Relaxed structures: Pt3Pd2

Films of Pt3Pd2 with (10-11) faces were cut to different thicknesses. Each has the bulk's composition, and bare surfaces. Indices refer to the conventional cell of the ordered crystal (R-3m). On the cubic axes of the simpler crystal in which Pd and Pt aren't told apart, (10-11) is of the type {733}. The in-plane lattice was held at the bulk's, and all atoms relaxed.

Pt3Pd2 (R-3m), relaxed in PBEsol (VASP):
{"group": "R-3m", "cell": {"a": 2.75, "c": 33.865}, "sites": [["Pd", "6c", 0, 0, 0.3998], ["Pt", "3a", 0, 0, 0], ["Pt", "6c", 0, 0, 0.2005]]}

The (10-11) surface of Pt3Pd2 (R-3m), 4.8 Å film, relaxed in PBEsol (VASP):
10
Lattice="2.7501 0 0 -1.3751 11.316 0 0 0 17.2755" pbc="T T F"
Pd 1.375 9.194 6.652
Pt 0 4.587 7.42
Pt 1.375 6.821 7.533
Pt 0 11.256 7.507
Pd 0 2.127 8.213
Pd 0 8.688 9.063
Pt 1.375 3.994 9.742
Pt 1.375 10.874 9.769
Pt 0 6.227 9.856
Pd 1.375 1.621 10.624

The (10-11) surface of Pt3Pd2 (R-3m), 7.1 Å film, relaxed in PBEsol (VASP):
15
Lattice="2.7501 0 0 -1.3751 11.316 0 0 0 19.6512" pbc="T T F"
Pd 1.375 9.14 6.595
Pt 0 4.591 7.185
Pt 0 11.247 7.509
Pt 1.375 6.774 7.801
Pd 0 2.119 8.227
Pd 0 8.817 8.932
Pt 1.375 4.186 9.447
Pt 1.375 10.982 9.826
Pt 0 6.462 10.204
Pd 1.375 1.831 10.72
Pd 1.375 8.529 11.424
Pt 0 3.874 11.85
Pt 0 10.717 12.142
Pt 1.375 6.057 12.466
Pd 0 1.507 13.057

The (10-11) surface of Pt3Pd2 (R-3m), 9.5 Å film, relaxed in PBEsol (VASP):
20
Lattice="2.7501 0 0 -1.3751 11.316 0 0 0 22.0269" pbc="T T F"
Pd 1.375 9.111 6.624
Pt 0 4.575 7.151
Pt 0 11.226 7.535
Pt 1.375 6.734 7.852
Pd 0 2.106 8.197
Pd 0 8.799 8.939
Pt 1.375 4.213 9.406
Pt 1.375 10.995 9.856
Pt 0 6.46 10.293
Pd 1.375 1.86 10.692
Pd 1.375 8.62 11.335
Pt 0 4.021 11.734
Pt 0 10.801 12.171
Pt 1.375 6.267 12.621
Pd 0 1.682 13.088
Pd 0 8.374 13.83
Pt 1.375 3.747 14.175
Pt 1.375 10.57 14.492
Pt 0 5.906 14.876
Pd 1.375 1.37 15.403
